Relaxed structures: CuGaO2

Biaxial strain was applied to CuGaO2 in the (010) plane. Positive strain is tensile. The atoms and the rest of the lattice relaxed, so that the only stress is the imposed one.

CuGaO2 (Pna21), relaxed in HSE06 (VASP):
{"group": "Pna2_1", "cell": {"a": 5.425, "b": 6.578, "c": 5.37}, "sites": [["Cu", "4a", 0.0596, 0.1517, 0.9796], ["Ga", "4a", 0.0815, 0.6235, 0.008], ["O", "4a", 0.0554, 0.5979, 0.6671], ["O", "4a", 0.0906, 0.1432, 0.5989]]}

CuGaO2 (Pna21), -0.8% biaxial strain in the (010) plane, relaxed in HSE06 (VASP):
{"group": "Pna2_1", "cell": {"a": 5.38, "b": 6.649, "c": 5.327}, "sites": [["Cu", "4a", 0.0503, 0.1393, 0.9943], ["Ga", "4a", 0.0812, 0.6233, 0.0031], ["O", "4a", 0.055, 0.5979, 0.659], ["O", "4a", 0.0897, 0.1464, 0.5973]]}

CuGaO2 (Pna21), -0.8% biaxial strain in the (010) plane, relaxed in PBEsol (VASP):
{"group": "Pna2_1", "cell": {"a": 5.289, "b": 6.507, "c": 5.385}, "sites": [["Cu", "4a", 0.0498, 0.1705, 0.9625], ["Ga", "4a", 0.0854, 0.6209, 0.016], ["O", "4a", 0.061, 0.6033, 0.6732], ["O", "4a", 0.0739, 0.1303, 0.6019]]}

CuGaO2 (Pna21), -0.8% biaxial strain in the (010) plane, relaxed in r2SCAN (VASP):
{"group": "Pna2_1", "cell": {"a": 5.308, "b": 6.562, "c": 5.399}, "sites": [["Cu", "4a", 0.0495, 0.1694, 0.9652], ["Ga", "4a", 0.0863, 0.6217, 0.0142], ["O", "4a", 0.0559, 0.6006, 0.6738], ["O", "4a", 0.075, 0.1338, 0.6004]]}

CuGaO2 (Pna21), -1.6% biaxial strain in the (010) plane, relaxed in HSE06 (VASP):
{"group": "Pna2_1", "cell": {"a": 5.337, "b": 6.706, "c": 5.284}, "sites": [["Cu", "4a", 0.0465, 0.1363, 0.9999], ["Ga", "4a", 0.0812, 0.6232, 0.0018], ["O", "4a", 0.0546, 0.598, 0.655], ["O", "4a", 0.0877, 0.1474, 0.5969]]}

CuGaO2 (Pna21), -1.6% biaxial strain in the (010) plane, relaxed in PBEsol (VASP):
{"group": "Pna2_1", "cell": {"a": 5.247, "b": 6.569, "c": 5.342}, "sites": [["Cu", "4a", 0.0509, 0.1705, 0.9646], ["Ga", "4a", 0.0865, 0.6214, 0.0168], ["O", "4a", 0.0606, 0.6021, 0.6718], ["O", "4a", 0.0698, 0.1301, 0.6003]]}

CuGaO2 (Pna21), -1.6% biaxial strain in the (010) plane, relaxed in r2SCAN (VASP):
{"group": "Pna2_1", "cell": {"a": 5.265, "b": 6.623, "c": 5.355}, "sites": [["Cu", "4a", 0.0493, 0.1684, 0.9678], ["Ga", "4a", 0.0866, 0.6222, 0.0148], ["O", "4a", 0.056, 0.5995, 0.6721], ["O", "4a", 0.0716, 0.1336, 0.5989]]}

CuGaO2 (Pna21), -2.4% biaxial strain in the (010) plane, relaxed in HSE06 (VASP):
{"group": "Pna2_1", "cell": {"a": 5.294, "b": 6.76, "c": 5.241}, "sites": [["Cu", "4a", 0.0448, 0.1352, 0.003], ["Ga", "4a", 0.0817, 0.6231, 0.0015], ["O", "4a", 0.054, 0.5979, 0.6524], ["O", "4a", 0.0848, 0.1478, 0.5966]]}

CuGaO2 (Pna21), -2.4% biaxial strain in the (010) plane, relaxed in PBEsol (VASP):
{"group": "Pna2_1", "cell": {"a": 5.204, "b": 6.633, "c": 5.298}, "sites": [["Cu", "4a", 0.0515, 0.1705, 0.9666], ["Ga", "4a", 0.0873, 0.622, 0.0178], ["O", "4a", 0.0598, 0.601, 0.6705], ["O", "4a", 0.0658, 0.1297, 0.5986]]}

CuGaO2 (Pna21), -2.4% biaxial strain in the (010) plane, relaxed in r2SCAN (VASP):
{"group": "Pna2_1", "cell": {"a": 5.222, "b": 6.685, "c": 5.311}, "sites": [["Cu", "4a", 0.0497, 0.1678, 0.9705], ["Ga", "4a", 0.0872, 0.6228, 0.0153], ["O", "4a", 0.0557, 0.5984, 0.6703], ["O", "4a", 0.068, 0.1333, 0.5975]]}

CuGaO2 (Pna21), -2.4% biaxial strain in the (010) plane, other dimensions held, relaxed in HSE06 (VASP):
{"group": "Pna2_1", "cell": {"a": 5.294, "b": 6.579, "c": 5.241}, "sites": [["Cu", "4a", 0.0575, 0.1453, 0.9898], ["Ga", "4a", 0.0863, 0.6232, 0.0061], ["O", "4a", 0.0592, 0.5969, 0.6596], ["O", "4a", 0.081, 0.1425, 0.5981]]}

CuGaO2 (Pna21), -2.4% biaxial strain in the (010) plane, other dimensions held, relaxed in PBEsol (VASP):
{"group": "Pna2_1", "cell": {"a": 5.204, "b": 6.446, "c": 5.298}, "sites": [["Cu", "4a", 0.0594, 0.1673, 0.9664], ["Ga", "4a", 0.0888, 0.6206, 0.0166], ["O", "4a", 0.067, 0.1276, 0.6003], ["O", "4a", 0.0674, 0.6027, 0.6703]]}

CuGaO2 (Pna21), -2.4% biaxial strain in the (010) plane, other dimensions held, relaxed in r2SCAN (VASP):
{"group": "Pna2_1", "cell": {"a": 5.222, "b": 6.494, "c": 5.311}, "sites": [["Cu", "4a", 0.0592, 0.1653, 0.969], ["Ga", "4a", 0.0886, 0.6213, 0.0148], ["O", "4a", 0.0627, 0.6006, 0.6706], ["O", "4a", 0.0691, 0.131, 0.5992]]}
